Relaxed structures: HfZrTi2O8

In HfZrTi2O8, every Ti atom was replaced by Si, Ge or Nb. Each began in the structure of HfZrTi2O8, and the atoms and the lattice relaxed within its symmetry.

HfZrGe2O8 (C222), held on the lattice of HfZrTi2O8, relaxed in PBE:
{"group": "C222", "cell": {"a": 5.537, "b": 10.218, "c": 5.537}, "sites": [["Ge", "4k", 0.25, 0.25, 0.7496], ["Hf", "2d", 0, 0, 0.5], ["O", "4g", 0, 0.288, 0], ["O", "4h", 0, 0.2112, 0.5], ["O", "8l", 0.2495, 0.0633, 0.7491], ["Zr", "2b", 0, 0.5, 0]]}
